Relaxed structures: Fe2CoNi

Films of Fe2CoNi with (110) faces were cut to different thicknesses. Each has the bulk's composition, and bare surfaces. Indices refer to the conventional cell of the ordered crystal (Pmmm). On the tetragonal axes of the simpler crystal in which Co and Ni aren't told apart, (110) is of the type {101}. The in-plane lattice was held at the bulk's, and all atoms relaxed.

The (110) surface of Fe2CoNi (Pmmm), 4.0 Å film, spin-polarized, relaxed in PBEsol (VASP):
8
Lattice="4.986 0 0 0 4.2765 0 0 0 15.0181" pbc="T T F"
Fe 1.264 3.197 6.413
Fe 3.722 3.197 6.413
Ni 0 1.059 6.595
Co 2.493 1.059 6.644
Ni 0 3.197 8.423
Co 2.493 3.197 8.374
Fe 1.264 1.059 8.605
Fe 3.722 1.059 8.605

The (110) surface of Fe2CoNi (Pmmm), 6.1 Å film, spin-polarized, relaxed in PBEsol (VASP):
12
Lattice="4.986 0 0 0 4.2765 0 0 0 17.0361" pbc="T T F"
Ni 0 0.717 6.535
Co 2.493 0.692 6.507
Fe 1.261 2.859 6.514
Fe 3.725 2.859 6.514
Fe 1.258 1.412 8.518
Fe 3.728 1.412 8.518
Ni 0 3.55 8.518
Co 2.493 3.55 8.518
Ni 0 2.107 10.501
Co 2.493 2.132 10.529
Fe 1.261 4.242 10.522
Fe 3.725 4.242 10.522

The (110) surface of Fe2CoNi (Pmmm), 8.1 Å film, spin-polarized, relaxed in PBEsol (VASP):
16
Lattice="4.986 0 0 0 4.2765 0 0 0 19.0542" pbc="T T F"
Co 2.493 0.736 6.523
Ni 0 0.76 6.543
Fe 1.262 2.904 6.501
Fe 3.724 2.904 6.501
Fe 1.257 1.403 8.533
Fe 3.729 1.403 8.533
Ni 0 3.535 8.498
Co 2.493 3.534 8.492
Fe 1.257 4.265 10.521
Fe 3.729 4.265 10.521
Ni 0 2.133 10.556
Co 2.493 2.134 10.563
Ni 0 0.631 12.511
Co 2.493 0.655 12.531
Fe 1.262 2.764 12.553
Fe 3.724 2.764 12.553
